Relaxed structures: InAl2NAs2

Biaxial strain was applied to InAl2NAs2 in the (001) plane. Positive strain is tensile. Indices refer to the conventional cell of the ordered crystal (I-4m2). The atoms and the rest of the lattice relaxed, so that the only stress is the imposed one.

InAl2NAs2 (I-4m2), relaxed in LDA (GPAW):
{"group": "I-4m2", "cell": {"a": 3.806, "c": 15.31}, "sites": [["Al", "4e", 0, 0, 0.2969], ["As", "4f", 0, 0.5, 0.1087], ["In", "2a", 0, 0, 0], ["N", "2d", 0, 0.5, 0.75]]}

InAl2NAs2 (I-4m2), relaxed in rSCAN (VASP):
{"group": "I-4m2", "cell": {"a": 3.821, "c": 15.656}, "sites": [["Al", "4e", 0, 0, 0.2986], ["As", "4f", 0, 0.5, 0.1085], ["In", "2a", 0, 0, 0], ["N", "2d", 0, 0.5, 0.75]]}

InAl2NAs2 (I-4m2), relaxed in PBE (CP2K):
{"group": "I-4m2", "cell": {"a": 3.871, "c": 15.813}, "sites": [["Al", "4e", 0, 0, 0.2986], ["As", "4f", 0, 0.5, 0.109], ["In", "2a", 0, 0, 0], ["N", "2d", 0, 0.5, 0.75]]}

InAl2NAs2 (I-4m2), -1% biaxial strain in the (001) plane, relaxed in r2SCAN (VASP):
{"group": "I-4m2", "cell": {"a": 3.785, "c": 15.88}, "sites": [["Al", "4e", 0, 0, 0.2999], ["As", "4f", 0, 0.5, 0.1078], ["In", "2a", 0, 0, 0], ["N", "2d", 0, 0.5, 0.75]]}

InAl2NAs2 (I-4m2), -1% biaxial strain in the (001) plane, relaxed in PBEsol (VASP):
{"group": "I-4m2", "cell": {"a": 3.804, "c": 15.636}, "sites": [["Al", "4e", 0, 0, 0.2973], ["As", "4f", 0, 0.5, 0.1087], ["In", "2a", 0, 0, 0], ["N", "2d", 0, 0.5, 0.75]]}

InAl2NAs2 (I-4m2), -1% biaxial strain in the (001) plane, relaxed in PBE (CP2K):
{"group": "I-4m2", "cell": {"a": 3.833, "c": 16.013}, "sites": [["Al", "4e", 0, 0, 0.2995], ["As", "4f", 0, 0.5, 0.1084], ["In", "2a", 0, 0, 0], ["N", "2d", 0, 0.5, 0.75]]}

InAl2NAs2 (I-4m2), +1% biaxial strain in the (001) plane, relaxed in PBE (CP2K):
{"group": "I-4m2", "cell": {"a": 3.91, "c": 15.616}, "sites": [["Al", "4e", 0, 0, 0.2976], ["As", "4f", 0, 0.5, 0.1096], ["In", "2a", 0, 0, 0], ["N", "2d", 0, 0.5, 0.75]]}

InAl2NAs2 (I-4m2), +2% biaxial strain in the (001) plane, relaxed in LDA (GPAW):
{"group": "I-4m2", "cell": {"a": 3.883, "c": 14.894}, "sites": [["Al", "4e", 0, 0, 0.2944], ["As", "4f", 0, 0.5, 0.11], ["In", "2a", 0, 0, 0], ["N", "2d", 0, 0.5, 0.75]]}

InAl2NAs2 (I-4m2), +2% biaxial strain in the (001) plane, relaxed in rSCAN (VASP):
{"group": "I-4m2", "cell": {"a": 3.898, "c": 15.256}, "sites": [["Al", "4e", 0, 0, 0.2967], ["As", "4f", 0, 0.5, 0.1096], ["In", "2a", 0, 0, 0], ["N", "2d", 0, 0.5, 0.75]]}

InAl2NAs2 (I-4m2), +2% biaxial strain in the (001) plane, relaxed in PBE (CP2K):
{"group": "I-4m2", "cell": {"a": 3.949, "c": 15.421}, "sites": [["Al", "4e", 0, 0, 0.2966], ["As", "4f", 0, 0.5, 0.1102], ["In", "2a", 0, 0, 0], ["N", "2d", 0, 0.5, 0.75]]}

InAl2NAs2 (I-4m2), +2% biaxial strain in the (001) plane, other dimensions held, relaxed in r2SCAN (VASP):
{"group": "I-4m2", "cell": {"a": 3.9, "c": 15.68}, "sites": [["Al", "4e", 0, 0, 0.2993], ["As", "4f", 0, 0.5, 0.1084], ["In", "2a", 0, 0, 0], ["N", "2d", 0, 0.5, 0.75]]}

InAl2NAs2 (I-4m2), +2% biaxial strain in the (001) plane, other dimensions held, relaxed in PBEsol (VASP):
{"group": "I-4m2", "cell": {"a": 3.919, "c": 15.418}, "sites": [["Al", "4e", 0, 0, 0.2961], ["As", "4f", 0, 0.5, 0.1096], ["In", "2a", 0, 0, 0], ["N", "2d", 0, 0.5, 0.75]]}

InAl2NAs2 (I-4m2), +2% biaxial strain in the (001) plane, other dimensions held, relaxed in PBE (CP2K):
{"group": "I-4m2", "cell": {"a": 3.949, "c": 15.814}, "sites": [["Al", "4e", 0, 0, 0.2987], ["As", "4f", 0, 0.5, 0.1091], ["In", "2a", 0, 0, 0], ["N", "2d", 0, 0.5, 0.75]]}
